Relaxed structures: Sc2In2GaN5

Films of Sc2In2GaN5 with (010) faces were cut to different thicknesses. Each has the bulk's composition, and bare surfaces. Indices refer to the conventional cell of the ordered crystal (Immm). The in-plane lattice was held at the bulk's, and all atoms relaxed.

The (010) surface of Sc2In2GaN5 (Immm), 4.6 Å film, relaxed in HSE06:
20
Lattice="3.1686 0 0 0 15.8693 0 0 0 15.2779" pbc="T T F"
N 0 0 6.435
N 0 3.169 6.428
N 0 12.7 6.428
Sc 1.584 1.593 6.5
In 1.584 4.787 6.52
In 1.584 11.082 6.52
Sc 1.584 14.276 6.5
N 0 6.477 6.632
N 0 9.393 6.632
Ga 1.584 7.935 6.79
Ga 0 0 8.488
N 1.584 1.458 8.646
N 1.584 14.411 8.646
In 0 3.148 8.758
Sc 0 6.342 8.778
N 1.584 7.935 8.842
Sc 0 9.528 8.778
In 0 12.722 8.758
N 1.584 4.765 8.85
N 1.584 11.104 8.85

The (010) surface of Sc2In2GaN5 (Immm), 4.6 Å film, relaxed in PBEsol:
20
Lattice="3.1659 0 0 0 15.8455 0 0 0 15.2779" pbc="T T F"
N 0 0 6.446
N 0 3.149 6.427
N 0 12.696 6.427
Sc 1.583 1.587 6.512
In 1.583 4.773 6.511
In 1.583 11.072 6.511
Sc 1.583 14.258 6.512
N 0 6.47 6.623
N 0 9.376 6.623
Ga 1.583 7.923 6.774
Ga 0 0 8.504
N 1.583 1.453 8.655
N 1.583 14.392 8.655
In 0 3.149 8.767
Sc 0 6.335 8.766
N 1.583 7.923 8.832
Sc 0 9.51 8.766
In 0 12.696 8.767
N 1.583 4.773 8.851
N 1.583 11.072 8.851

The (010) surface of Sc2In2GaN5 (Immm), 4.6 Å film, relaxed in r2SCAN:
20
Lattice="3.1764 0 0 0 15.9091 0 0 0 15.2779" pbc="T T F"
N 0 0 6.433
N 0 3.176 6.426
N 0 12.733 6.426
Sc 1.588 1.597 6.491
In 1.588 4.799 6.51
In 1.588 11.11 6.51
Sc 1.588 14.312 6.491
N 0 6.497 6.636
N 0 9.412 6.636
Ga 1.588 7.955 6.792
Ga 0 0 8.486
N 1.588 1.458 8.642
N 1.588 14.451 8.642
In 0 3.156 8.768
Sc 0 6.357 8.787
N 1.588 7.955 8.845
Sc 0 9.552 8.787
In 0 12.753 8.768
N 1.588 4.778 8.852
N 1.588 11.131 8.852

The (010) surface of Sc2In2GaN5 (Immm), 4.6 Å film, relaxed in r2SCAN+rVV10:
20
Lattice="3.1698 0 0 0 15.8731 0 0 0 15.2779" pbc="T T F"
N 0 0 6.432
N 0 3.17 6.427
N 0 12.703 6.427
Sc 1.585 1.595 6.488
In 1.585 4.79 6.512
In 1.585 11.083 6.512
Sc 1.585 14.278 6.488
N 0 6.483 6.638
N 0 9.39 6.638
Ga 1.585 7.937 6.793
Ga 0 0 8.485
N 1.585 1.454 8.64
N 1.585 14.419 8.64
In 0 3.147 8.766
Sc 0 6.342 8.79
N 1.585 7.937 8.846
Sc 0 9.531 8.79
In 0 12.727 8.766
N 1.585 4.767 8.851
N 1.585 11.106 8.851

The (010) surface of Sc2In2GaN5 (Immm), 6.8 Å film, relaxed in HSE06:
30
Lattice="3.1686 0 0 0 15.8693 0 0 0 17.5558" pbc="T T F"
N 0 3.157 6.477
In 1.584 4.81 6.454
N 0 6.488 6.518
N 0 9.382 6.518
In 1.584 11.059 6.454
N 0 12.712 6.477
N 0 0 6.617
Sc 1.584 1.57 6.636
Ga 1.584 7.935 6.647
Sc 1.584 14.3 6.636
Ga 0 0 8.778
N 1.584 1.496 8.778
In 0 3.225 8.778
N 1.584 4.835 8.778
Sc 0 6.368 8.778
N 1.584 7.935 8.778
Sc 0 9.501 8.778
N 1.584 11.034 8.778
In 0 12.644 8.778
N 1.584 14.373 8.778
N 0 0 10.939
Sc 1.584 1.57 10.92
Ga 1.584 7.935 10.909
Sc 1.584 14.3 10.92
N 0 6.488 11.037
N 0 9.382 11.037
N 0 3.157 11.078
In 1.584 4.81 11.102
In 1.584 11.059 11.102
N 0 12.712 11.078

The (010) surface of Sc2In2GaN5 (Immm), 6.8 Å film, relaxed in PBEsol:
30
Lattice="3.1659 0 0 0 15.8455 0 0 0 17.5558" pbc="T T F"
In 1.583 4.8 6.443
In 1.583 11.046 6.443
N 0 3.139 6.472
N 0 6.482 6.52
N 0 9.364 6.52
N 0 12.706 6.472
N 0 0 6.609
Sc 1.583 1.564 6.64
Ga 1.583 7.923 6.64
Sc 1.583 14.282 6.64
Ga 0 0 8.778
N 1.583 1.483 8.778
In 0 3.222 8.778
N 1.583 4.834 8.778
Sc 0 6.356 8.778
N 1.583 7.923 8.778
Sc 0 9.489 8.778
N 1.583 11.012 8.778
In 0 12.624 8.778
N 1.583 14.362 8.778
N 0 0 10.947
Sc 1.583 1.564 10.916
Ga 1.583 7.923 10.915
Sc 1.583 14.282 10.916
N 0 6.482 11.035
N 0 9.364 11.035
N 0 3.139 11.083
In 1.583 4.8 11.113
In 1.583 11.046 11.113
N 0 12.706 11.083

The (010) surface of Sc2In2GaN5 (Immm), 6.8 Å film, relaxed in r2SCAN:
30
Lattice="3.1764 0 0 0 15.9091 0 0 0 17.5558" pbc="T T F"
In 1.588 4.823 6.439
In 1.588 11.086 6.439
N 0 3.163 6.472
N 0 6.508 6.516
N 0 9.401 6.516
N 0 12.746 6.472
N 0 0 6.611
Sc 1.588 1.572 6.628
Ga 1.588 7.955 6.64
Sc 1.588 14.337 6.628
Ga 0 0 8.778
N 1.588 1.495 8.778
In 0 3.235 8.778
N 1.588 4.847 8.778
Sc 0 6.383 8.778
N 1.588 7.955 8.778
Sc 0 9.526 8.778
N 1.588 11.062 8.778
In 0 12.674 8.778
N 1.588 14.414 8.778
N 0 0 10.945
Sc 1.588 1.572 10.928
Ga 1.588 7.955 10.916
Sc 1.588 14.337 10.928
N 0 6.508 11.04
N 0 9.401 11.04
N 0 3.163 11.084
In 1.588 4.823 11.117
In 1.588 11.086 11.117
N 0 12.746 11.084

The (010) surface of Sc2In2GaN5 (Immm), 6.8 Å film, relaxed in r2SCAN+rVV10:
30
Lattice="3.1698 0 0 0 15.8731 0 0 0 17.5558" pbc="T T F"
In 1.585 4.813 6.443
In 1.585 11.06 6.443
N 0 3.156 6.474
N 0 6.494 6.519
N 0 9.379 6.519
N 0 12.717 6.474
N 0 0 6.613
Sc 1.585 1.569 6.627
Ga 1.585 7.937 6.642
Sc 1.585 14.304 6.627
Ga 0 0 8.778
N 1.585 1.491 8.778
In 0 3.225 8.778
N 1.585 4.834 8.778
Sc 0 6.368 8.778
N 1.585 7.937 8.778
Sc 0 9.506 8.778
N 1.585 11.039 8.778
In 0 12.649 8.778
N 1.585 14.382 8.778
N 0 0 10.943
Sc 1.585 1.569 10.929
Ga 1.585 7.937 10.914
Sc 1.585 14.304 10.929
N 0 6.494 11.037
N 0 9.379 11.037
N 0 3.156 11.082
In 1.585 4.813 11.113
In 1.585 11.06 11.113
N 0 12.717 11.082

The (010) surface of Sc2In2GaN5 (Immm), 9.1 Å film, relaxed in HSE06:
40
Lattice="3.1686 0 0 0 15.8693 0 0 0 19.8338" pbc="T T F"
N 0 0 6.516
N 0 3.17 6.463
In 1.584 4.826 6.476
In 1.584 11.044 6.476
N 0 12.699 6.463
Sc 1.584 1.571 6.573
N 0 6.483 6.57
N 0 9.387 6.57
Sc 1.584 14.298 6.573
Ga 1.584 7.935 6.712
Ga 0 0 8.652
N 1.584 1.449 8.721
In 0 3.184 8.746
In 0 12.685 8.746
N 1.584 14.42 8.721
N 1.584 4.822 8.812
Sc 0 6.387 8.825
N 1.584 7.935 8.801
Sc 0 9.482 8.825
N 1.584 11.047 8.812
N 0 0 11.032
Sc 1.584 1.547 11.009
N 0 3.113 11.021
N 0 12.757 11.021
Sc 1.584 14.322 11.009
In 1.584 4.75 11.088
N 0 6.485 11.113
N 0 9.384 11.113
In 1.584 11.119 11.088
Ga 1.584 7.935 11.182
Ga 0 0 13.122
N 1.584 1.452 13.264
Sc 0 6.363 13.261
N 1.584 7.935 13.318
Sc 0 9.506 13.261
N 1.584 14.417 13.264
In 0 3.109 13.358
N 1.584 4.764 13.371
N 1.584 11.105 13.371
In 0 12.76 13.358

The (010) surface of Sc2In2GaN5 (Immm), 9.1 Å film, relaxed in PBEsol:
40
Lattice="3.1659 0 0 0 15.8455 0 0 0 19.8338" pbc="T T F"
N 0 0 6.514
N 0 3.153 6.454
In 1.583 4.813 6.462
In 1.583 11.032 6.462
N 0 12.693 6.454
Sc 1.583 1.564 6.578
N 0 6.476 6.572
N 0 9.369 6.572
Sc 1.583 14.282 6.578
Ga 1.583 7.923 6.705
Ga 0 0 8.658
N 1.583 1.44 8.723
In 0 3.179 8.742
In 0 12.666 8.742
N 1.583 14.406 8.723
N 1.583 4.821 8.81
Sc 0 6.375 8.822
N 1.583 7.923 8.798
Sc 0 9.47 8.822
N 1.583 11.025 8.81
N 0 0 11.036
Sc 1.583 1.547 11.012
N 0 3.102 11.024
N 0 12.743 11.024
Sc 1.583 14.298 11.012
In 1.583 4.743 11.091
N 0 6.483 11.111
N 0 9.363 11.111
In 1.583 11.102 11.091
Ga 1.583 7.923 11.176
Ga 0 0 13.129
N 1.583 1.447 13.261
Sc 0 6.359 13.255
N 1.583 7.923 13.32
Sc 0 9.487 13.255
N 1.583 14.399 13.261
In 0 3.109 13.371
N 1.583 4.77 13.379
N 1.583 11.075 13.379
In 0 12.736 13.371

The (010) surface of Sc2In2GaN5 (Immm), 9.1 Å film, relaxed in r2SCAN:
40
Lattice="3.1764 0 0 0 15.9091 0 0 0 19.8338" pbc="T T F"
N 0 0 6.504
N 0 3.177 6.453
In 1.588 4.838 6.457
In 1.588 11.071 6.457
N 0 12.732 6.453
Sc 1.588 1.575 6.558
N 0 6.502 6.565
N 0 9.407 6.565
Sc 1.588 14.334 6.558
Ga 1.588 7.955 6.701
Ga 0 0 8.639
N 1.588 1.448 8.713
In 0 3.192 8.742
In 0 12.717 8.742
N 1.588 14.461 8.713
N 1.588 4.834 8.808
Sc 0 6.404 8.821
N 1.588 7.955 8.791
Sc 0 9.505 8.821
N 1.588 11.075 8.808
N 0 0 11.042
Sc 1.588 1.55 11.013
N 0 3.12 11.025
N 0 12.789 11.025
Sc 1.588 14.359 11.013
In 1.588 4.763 11.091
N 0 6.507 11.121
N 0 9.402 11.121
In 1.588 11.146 11.091
Ga 1.588 7.955 11.194
Ga 0 0 13.133
N 1.588 1.452 13.269
Sc 0 6.38 13.276
N 1.588 7.955 13.33
Sc 0 9.529 13.276
N 1.588 14.457 13.269
In 0 3.116 13.377
N 1.588 4.777 13.381
N 1.588 11.132 13.381
In 0 12.793 13.377

The (010) surface of Sc2In2GaN5 (Immm), 9.1 Å film, relaxed in r2SCAN+rVV10:
40
Lattice="3.1698 0 0 0 15.8731 0 0 0 19.8338" pbc="T T F"
N 0 0 6.512
N 0 3.171 6.457
In 1.585 4.827 6.464
In 1.585 11.046 6.464
N 0 12.703 6.457
Sc 1.585 1.571 6.562
N 0 6.49 6.572
N 0 9.383 6.572
Sc 1.585 14.302 6.562
Ga 1.585 7.937 6.708
Ga 0 0 8.652
N 1.585 1.447 8.717
In 0 3.183 8.745
In 0 12.69 8.745
N 1.585 14.426 8.717
N 1.585 4.822 8.809
Sc 0 6.387 8.825
N 1.585 7.937 8.802
Sc 0 9.486 8.825
N 1.585 11.051 8.809
N 0 0 11.032
Sc 1.585 1.549 11.009
N 0 3.114 11.024
N 0 12.759 11.024
Sc 1.585 14.324 11.009
In 1.585 4.754 11.089
N 0 6.49 11.117
N 0 9.383 11.117
In 1.585 11.119 11.089
Ga 1.585 7.937 11.182
Ga 0 0 13.126
N 1.585 1.447 13.262
Sc 0 6.365 13.272
N 1.585 7.937 13.321
Sc 0 9.508 13.272
N 1.585 14.426 13.262
In 0 3.109 13.37
N 1.585 4.766 13.376
N 1.585 11.107 13.376
In 0 12.764 13.37
